Crystal record: Ni7Pb (Fm-3m)

This crystal was built from Ni7Sn (Fm-3m) by replacing Sn by Pb.

Method
The geometry is from PBEsol (VASP, 450 eV cutoff) under symmetry constraints. Single-point runs followed with GAM (VASP). Values from the machine-learned potential PET-OMat-S follow a separate relaxation.

Computing times, on virtual CPUs of a shared AMD EPYC server
Method | k-points | One run
PBEsol (VASP) | 10×10×10 | not given
GAM (VASP) | 10×10×10 | not given
PET-OMat-S | n/a | under 1 s on 1 CPU
PBEsol+DMFT (w2dynamics) | 14×14×14 | 17 min on 8 CPUs
One run is the wall time to compute the 8-atom cell from scratch, at fixed geometry with those k-points, plus any analysis of its bands, orbitals and charges, which differs between methods. DMFT's k-points and times are for primitive cells, which can have fewer atoms, and one run covers its bands and all the iterations of its loop.

GAM is a nonseparable gradient functional of the Minnesota family, made for molecules, including those with transition metals. The density of states is a broadened average over interpolated bands, and can be 20% or more from the value at the Fermi level itself. Bulk Ni7Pb was computed with parallel spins. At its relaxed geometry under PBEsol, one antiparallel start ends about 80 meV per magnetic atom higher, and no other order was tried.

Structure
The crystal is cubic (Fm-3m). Its primitive cell in POSCAR format:
Ni7Pb
1.0
0 3.6176 3.6176
3.6176 0 3.6176
3.6176 3.6176 0
Ni Pb
7 1
Direct
0 0 0
0.5 0 0
0.5 0 0.5
0 0.5 0.5
0 0.5 0
0.5 0.5 0
0 0 0.5
0.5 0.5 0.5

Properties
Property | PBEsol | PET-OMat-S | GAM
Formation energy (eV/atom) | 0.150 | 0.170 | n/a
Spin moment per atom (μB) | 0.31 | n/a | 0.37
Volume per atom (Å³) | 11.84 | 12.30 | n/a
Bulk modulus (GPa) | n/a | 167 | n/a
Density of states at E_F (states/eV per atom) | 1.44 | n/a | 1.46

It has no band gap in PBEsol, and the states at the Fermi level are mainly Ni d. The hybrid HSE06 in the program VASP has no result, as it failed a test of convergence. Dynamical mean-field theory (PBEsol+DMFT in w2dynamics; U = 8.5 eV and J = 0.93 eV on Ni d) describes the paramagnet at 600 K. Such results depend on U and J. The paramagnet is a Fermi liquid. It has a mass enhancement of 2.2 and no large unscreened d moment.

Stability
At 0 K, PET-OMat-S finds no imaginary vibration in a supercell of 64 atoms. In PBEsol it is unstable against its elements.